Computed properties of TiTaAl2 (C2/m)

The starting structure is that of TiAl (P4/mmm), with 1/2 of the Ti replaced by Ta in one ordered arrangement.

Method
Our DFT code relaxed the cell in r2SCAN, with our DFT code's soft PAW datasets, plane waves to 500 eV, Gaussian smearing of 0.1 eV. A copy was also relaxed with LDA (our DFT code) and the machine-learned potential MACE-MPA-0.

Computing times, on virtual CPUs of a shared Intel Xeon (Granite Rapids) server
Method | k-points | One run
r2SCAN (our DFT code) | 9×9×4 | 4.2 min on 2 CPUs
r2SCAN (VASP) | 9×9×4 | not given
LDA (our DFT code) | 9×9×4 | 2.2 min on 1 CPU
r2SCAN+SOC (our DFT code) | 9×9×4 | 8.2 min on 4 CPUs
MACE-MPA-0 | n/a | under 1 s on 1 CPU
One run is the wall time to compute the 12-atom cell from scratch, at fixed geometry with those k-points, plus any analysis of its bands, orbitals and charges, which differs between methods.

The density of states is a broadened average over interpolated bands, and can be 20% or more from the value at the Fermi level itself. The k-mesh alone can make changes of about 3% in the density of states, so its trend here is hardly resolved.

Structure
The crystal is monoclinic (C2/m). Its primitive cell in extended XYZ format, in Å:
12
Lattice="-1.9981 -2.5924 5.361 1.9981 -2.5924 5.361 0 9.1029 -0.0085" pbc="T T T"
Al 0 0.114 4.458
Al 0 1.838 0.882
Al 0 5.544 2.666
Al 0 -1.626 8.047
Al 0 2.08 9.832
Al 0 3.805 6.256
Ti 0 4.551 -0.004
Ti 0 4.77 8.934
Ti 0 -0.852 1.78
Ta 0 1.09 7.144
Ta 0 2.828 3.57
Ta 0 -2.592 5.361

Properties
Property | r2SCAN | LDA | MACE-MPA-0
Formation energy (eV/atom) | −0.376 | −0.336 | −0.328
Volume per atom (Å³) | 16.24 | 15.59 | 16.31
Bulk modulus (GPa) | n/a | 149 | 153
Density of states within 0.4 eV of E_F (states/eV per atom) | 0.57 | 0.62 | n/a
Shear modulus (GPa) | n/a | 73 | 67
Debye temperature from elasticity (K) | n/a | 415 | 400

It has no band gap in r2SCAN, and the states at the Fermi level are mainly Ti d and Ta d. The force field EAM has no result, as it relaxes the parent to another structure.

Stability
At 0 K, LDA finds no imaginary vibration at the zone centre.